Relaxed structures: FeAl

In FeAl, every Fe atom was replaced by Mg, Ti or Cr. Each began in the structure of FeAl, and the atoms and the lattice relaxed within its symmetry.

MgAl (Pm-3m), unstable to distortion according to a learned potential, relaxed in r2SCAN (our DFT code):
{"group": "Pm-3m", "cell": {"a": 3.357}, "sites": [["Al", "1b", 0.5, 0.5, 0.5], ["Mg", "1a", 0, 0, 0]]}

MgAl (Pm-3m), unstable to distortion according to a learned potential, relaxed in PBEsol (GPAW):
{"group": "Pm-3m", "cell": {"a": 3.363}, "sites": [["Al", "1b", 0.5, 0.5, 0.5], ["Mg", "1a", 0, 0, 0]]}

MgAl (Pm-3m), unstable to distortion according to a learned potential, relaxed in AM05 (VASP):
{"group": "Pm-3m", "cell": {"a": 3.36}, "sites": [["Al", "1b", 0.5, 0.5, 0.5], ["Mg", "1a", 0, 0, 0]]}

MgAl (Pm-3m), unstable to distortion according to a learned potential, relaxed in rSCAN (GPAW):
{"group": "Pm-3m", "cell": {"a": 3.362}, "sites": [["Al", "1b", 0.5, 0.5, 0.5], ["Mg", "1a", 0, 0, 0]]}

MgAl (Pm-3m), unstable to distortion according to a learned potential, relaxed in HSEsol (our DFT code):
{"group": "Pm-3m", "cell": {"a": 3.358}, "sites": [["Al", "1b", 0.5, 0.5, 0.5], ["Mg", "1a", 0, 0, 0]]}

MgAl (Pm-3m), unstable to distortion according to a learned potential, relaxed in HSE06 (our DFT code):
{"group": "Pm-3m", "cell": {"a": 3.375}, "sites": [["Al", "1b", 0.5, 0.5, 0.5], ["Mg", "1a", 0, 0, 0]]}

TiAl (Pm-3m), unstable to distortion according to a learned potential, relaxed in HSEsol (our DFT code):
{"group": "Pm-3m", "cell": {"a": 3.14}, "sites": [["Al", "1b", 0.5, 0.5, 0.5], ["Ti", "1a", 0, 0, 0]]}

CrAl (Pm-3m), spin-polarized, not the ground state, relaxed in HSEsol (our DFT code):
{"group": "Pm-3m", "cell": {"a": 3.016}, "sites": [["Al", "1b", 0.5, 0.5, 0.5], ["Cr", "1a", 0, 0, 0]]}

CrAl (Pm-3m), spin-polarized, not the ground state, relaxed in HSE06 (our DFT code):
{"group": "Pm-3m", "cell": {"a": 3.055}, "sites": [["Al", "1b", 0.5, 0.5, 0.5], ["Cr", "1a", 0, 0, 0]]}

TiAl (Pm-3m), held on the lattice of FeAl, relaxed in r2SCAN (our DFT code):
{"group": "Pm-3m", "cell": {"a": 2.851}, "sites": [["Al", "1b", 0.5, 0.5, 0.5], ["Ti", "1a", 0, 0, 0]]}

TiAl (Pm-3m), held on the lattice of FeAl, relaxed in PBEsol (GPAW):
{"group": "Pm-3m", "cell": {"a": 2.856}, "sites": [["Al", "1b", 0.5, 0.5, 0.5], ["Ti", "1a", 0, 0, 0]]}

TiAl (Pm-3m), held on the lattice of FeAl, relaxed in AM05 (VASP):
{"group": "Pm-3m", "cell": {"a": 2.845}, "sites": [["Al", "1b", 0.5, 0.5, 0.5], ["Ti", "1a", 0, 0, 0]]}

TiAl (Pm-3m), held on the lattice of FeAl, relaxed in rSCAN (GPAW):
{"group": "Pm-3m", "cell": {"a": 2.856}, "sites": [["Al", "1b", 0.5, 0.5, 0.5], ["Ti", "1a", 0, 0, 0]]}

TiAl (Pm-3m), held on the lattice of FeAl, relaxed in HSEsol (our DFT code):
{"group": "Pm-3m", "cell": {"a": 2.819}, "sites": [["Al", "1b", 0.5, 0.5, 0.5], ["Ti", "1a", 0, 0, 0]]}

TiAl (Pm-3m), held on the lattice of FeAl, relaxed in HSE06 (our DFT code):
{"group": "Pm-3m", "cell": {"a": 2.839}, "sites": [["Al", "1b", 0.5, 0.5, 0.5], ["Ti", "1a", 0, 0, 0]]}
